Relaxed structures: SnZnGe2N4

In SnZnGe2N4, every Zn atom was replaced by Mg or Cd. Each began in the structure of SnZnGe2N4, and the atoms and the lattice relaxed within its symmetry.

SnZnGe2N4 (Cm), unstable to distortion according to a learned potential, relaxed in r2SCAN (VASP):
{"group": "Cm", "cell": {"a": 8.994, "b": 5.617, "c": 5.132, "beta": 123.62}, "sites": [["Ge", "2a", 0.1128, 0.5, 0.1176], ["Ge", "2a", 0.3759, 0, 0.3778], ["N", "2a", 0.1011, 0.5, 0.75], ["N", "2a", 0.384, 0, 0.0335], ["N", "4b", 0.2471, 0.2545, 0.4038], ["Sn", "2a", 0.3615, 0.5, 0.816], ["Zn", "2a", 0.1705, 0, 0.5975]]}

SnZnGe2N4 (Cm), unstable to distortion according to a learned potential, relaxed in LDA (SIESTA):
{"group": "Cm", "cell": {"a": 8.958, "b": 5.553, "c": 5.109, "beta": 124.23}, "sites": [["Ge", "2a", 0.1123, 0.5, 0.1161], ["Ge", "2a", 0.3766, 0, 0.3754], ["N", "2a", 0.1048, 0.5, 0.7507], ["N", "2a", 0.3795, 0, 0.0231], ["N", "4b", 0.2475, 0.2535, 0.4086], ["Sn", "2a", 0.3708, 0.5, 0.8329], ["Zn", "2a", 0.1611, 0, 0.5845]]}

SnMgGe2N4 (Cm), unstable to distortion according to a learned potential, relaxed in LDA (SIESTA):
{"group": "Cm", "cell": {"a": 8.917, "b": 5.547, "c": 5.116, "beta": 123.28}, "sites": [["Ge", "2a", 0.1151, 0.5, 0.1188], ["Ge", "2a", 0.3769, 0, 0.3764], ["Mg", "2a", 0.1512, 0, 0.5866], ["N", "2a", 0.105, 0.5, 0.7495], ["N", "2a", 0.383, 0, 0.0267], ["N", "4b", 0.25, 0.2549, 0.4085], ["Sn", "2a", 0.3689, 0.5, 0.825]]}

SnCdGe2N4 (Cm), unstable to distortion according to a learned potential, relaxed in r2SCAN (VASP):
{"group": "Cm", "cell": {"a": 8.872, "b": 5.688, "c": 5.174, "beta": 123.25}, "sites": [["Cd", "2a", 0.1209, 0, 0.5774], ["Ge", "2a", 0.119, 0.5, 0.1198], ["Ge", "2a", 0.3792, 0, 0.3825], ["N", "2a", 0.1061, 0.5, 0.7537], ["N", "2a", 0.3907, 0, 0.043], ["N", "4b", 0.2602, 0.2622, 0.4057], ["Sn", "2a", 0.3637, 0.5, 0.8122]]}

SnCdGe2N4 (Cm), unstable to distortion according to a learned potential, relaxed in LDA (SIESTA):
{"group": "Cm", "cell": {"a": 8.82, "b": 5.627, "c": 5.156, "beta": 123.73}, "sites": [["Cd", "2a", 0.1162, 0, 0.5691], ["Ge", "2a", 0.1185, 0.5, 0.118], ["Ge", "2a", 0.3799, 0, 0.3797], ["N", "2a", 0.1091, 0.5, 0.7538], ["N", "2a", 0.3855, 0, 0.0319], ["N", "4b", 0.2591, 0.2605, 0.41], ["Sn", "2a", 0.3725, 0.5, 0.8277]]}

SnCdGe2N4 (Cm), held on the lattice of SnZnGe2N4, relaxed in r2SCAN (VASP):
{"group": "Cm", "cell": {"a": 8.991, "b": 5.617, "c": 5.132, "beta": 123.59}, "sites": [["Cd", "2a", 0.1194, 0, 0.5711], ["Ge", "2a", 0.1187, 0.5, 0.1206], ["Ge", "2a", 0.3795, 0, 0.382], ["N", "2a", 0.106, 0.5, 0.7522], ["N", "2a", 0.3919, 0, 0.041], ["N", "4b", 0.2608, 0.2613, 0.4074], ["Sn", "2a", 0.363, 0.5, 0.8183]]}

SnCdGe2N4 (Cm), held on the lattice of SnZnGe2N4, relaxed in LDA (SIESTA):
{"group": "Cm", "cell": {"a": 8.958, "b": 5.552, "c": 5.11, "beta": 124.23}, "sites": [["Cd", "2a", 0.1151, 0, 0.5637], ["Ge", "2a", 0.1181, 0.5, 0.1186], ["Ge", "2a", 0.3798, 0, 0.3784], ["N", "2a", 0.1089, 0.5, 0.752], ["N", "2a", 0.3869, 0, 0.0296], ["N", "4b", 0.26, 0.2595, 0.4118], ["Sn", "2a", 0.3713, 0.5, 0.834]]}
